Relaxed structures: Hf4TiN5

Biaxial strain was applied to Hf4TiN5 in the (001) plane. Positive strain is tensile. The atoms and the rest of the lattice relaxed, so that the only stress is the imposed one.

Hf4TiN5 (I4/mmm), relaxed in LDA (SIESTA):
{"group": "I4/mmm", "cell": {"a": 3.126, "c": 22.142}, "sites": [["Hf", "4e", 0, 0, 0.1997], ["Hf", "4e", 0, 0, 0.4038], ["N", "2b", 0, 0, 0.5], ["N", "4e", 0, 0, 0.0981], ["N", "4e", 0, 0, 0.3014], ["Ti", "2a", 0, 0, 0]]}

Hf4TiN5 (I4/mmm), -0.5% biaxial strain in the (001) plane, relaxed in r2SCAN (VASP):
{"group": "I4/mmm", "cell": {"a": 3.14, "c": 22.502}, "sites": [["Hf", "4e", 0, 0, 0.2006], ["Hf", "4e", 0, 0, 0.4047], ["N", "2b", 0, 0, 0.5], ["N", "4e", 0, 0, 0.0992], ["N", "4e", 0, 0, 0.3025], ["Ti", "2a", 0, 0, 0]]}

Hf4TiN5 (I4/mmm), -0.5% biaxial strain in the (001) plane, relaxed in PBEsol (VASP):
{"group": "I4/mmm", "cell": {"a": 3.127, "c": 22.325}, "sites": [["Hf", "4e", 0, 0, 0.2], ["Hf", "4e", 0, 0, 0.4041], ["N", "2b", 0, 0, 0.5], ["N", "4e", 0, 0, 0.0984], ["N", "4e", 0, 0, 0.3017], ["Ti", "2a", 0, 0, 0]]}

Hf4TiN5 (I4/mmm), -0.5% biaxial strain in the (001) plane, relaxed in LDA (SIESTA):
{"group": "I4/mmm", "cell": {"a": 3.111, "c": 22.187}, "sites": [["Hf", "4e", 0, 0, 0.1998], ["Hf", "4e", 0, 0, 0.4039], ["N", "2b", 0, 0, 0.5], ["N", "4e", 0, 0, 0.0982], ["N", "4e", 0, 0, 0.3016], ["Ti", "2a", 0, 0, 0]]}

Hf4TiN5 (I4/mmm), +0.5% biaxial strain in the (001) plane, relaxed in r2SCAN (VASP):
{"group": "I4/mmm", "cell": {"a": 3.171, "c": 22.387}, "sites": [["Hf", "4e", 0, 0, 0.2002], ["Hf", "4e", 0, 0, 0.4045], ["N", "2b", 0, 0, 0.5], ["N", "4e", 0, 0, 0.0989], ["N", "4e", 0, 0, 0.302], ["Ti", "2a", 0, 0, 0]]}

Hf4TiN5 (I4/mmm), +0.5% biaxial strain in the (001) plane, relaxed in PBEsol (VASP):
{"group": "I4/mmm", "cell": {"a": 3.158, "c": 22.225}, "sites": [["Hf", "4e", 0, 0, 0.1996], ["Hf", "4e", 0, 0, 0.4039], ["N", "2b", 0, 0, 0.5], ["N", "4e", 0, 0, 0.0981], ["N", "4e", 0, 0, 0.3014], ["Ti", "2a", 0, 0, 0]]}

Hf4TiN5 (I4/mmm), +0.5% biaxial strain in the (001) plane, relaxed in LDA (SIESTA):
{"group": "I4/mmm", "cell": {"a": 3.142, "c": 22.098}, "sites": [["Hf", "4e", 0, 0, 0.1996], ["Hf", "4e", 0, 0, 0.4038], ["N", "2b", 0, 0, 0.5], ["N", "4e", 0, 0, 0.098], ["N", "4e", 0, 0, 0.3012], ["Ti", "2a", 0, 0, 0]]}

Hf4TiN5 (I4/mmm), +1% biaxial strain in the (001) plane, relaxed in r2SCAN (VASP):
{"group": "I4/mmm", "cell": {"a": 3.187, "c": 22.327}, "sites": [["Hf", "4e", 0, 0, 0.1999], ["Hf", "4e", 0, 0, 0.4043], ["N", "2b", 0, 0, 0.5], ["N", "4e", 0, 0, 0.0987], ["N", "4e", 0, 0, 0.3017], ["Ti", "2a", 0, 0, 0]]}

Hf4TiN5 (I4/mmm), +1% biaxial strain in the (001) plane, relaxed in PBEsol (VASP):
{"group": "I4/mmm", "cell": {"a": 3.174, "c": 22.177}, "sites": [["Hf", "4e", 0, 0, 0.1995], ["Hf", "4e", 0, 0, 0.4039], ["N", "2b", 0, 0, 0.5], ["N", "4e", 0, 0, 0.098], ["N", "4e", 0, 0, 0.3012], ["Ti", "2a", 0, 0, 0]]}

Hf4TiN5 (I4/mmm), +1% biaxial strain in the (001) plane, relaxed in LDA (SIESTA):
{"group": "I4/mmm", "cell": {"a": 3.158, "c": 22.056}, "sites": [["Hf", "4e", 0, 0, 0.1995], ["Hf", "4e", 0, 0, 0.4037], ["N", "2b", 0, 0, 0.5], ["N", "4e", 0, 0, 0.0979], ["N", "4e", 0, 0, 0.3011], ["Ti", "2a", 0, 0, 0]]}

Hf4TiN5 (I4/mmm), +1% biaxial strain in the (001) plane, other dimensions held, relaxed in r2SCAN (VASP):
{"group": "I4/mmm", "cell": {"a": 3.187, "c": 22.447}, "sites": [["Hf", "4e", 0, 0, 0.2001], ["Hf", "4e", 0, 0, 0.4045], ["N", "2b", 0, 0, 0.5], ["N", "4e", 0, 0, 0.0989], ["N", "4e", 0, 0, 0.302], ["Ti", "2a", 0, 0, 0]]}

Hf4TiN5 (I4/mmm), +1% biaxial strain in the (001) plane, other dimensions held, relaxed in PBEsol (VASP):
{"group": "I4/mmm", "cell": {"a": 3.174, "c": 22.276}, "sites": [["Hf", "4e", 0, 0, 0.1996], ["Hf", "4e", 0, 0, 0.404], ["N", "2b", 0, 0, 0.5], ["N", "4e", 0, 0, 0.0981], ["N", "4e", 0, 0, 0.3013], ["Ti", "2a", 0, 0, 0]]}

Hf4TiN5 (I4/mmm), +1% biaxial strain in the (001) plane, other dimensions held, relaxed in LDA (SIESTA):
{"group": "I4/mmm", "cell": {"a": 3.158, "c": 22.137}, "sites": [["Hf", "4e", 0, 0, 0.1995], ["Hf", "4e", 0, 0, 0.4038], ["N", "2b", 0, 0, 0.5], ["N", "4e", 0, 0, 0.098], ["N", "4e", 0, 0, 0.3012], ["Ti", "2a", 0, 0, 0]]}
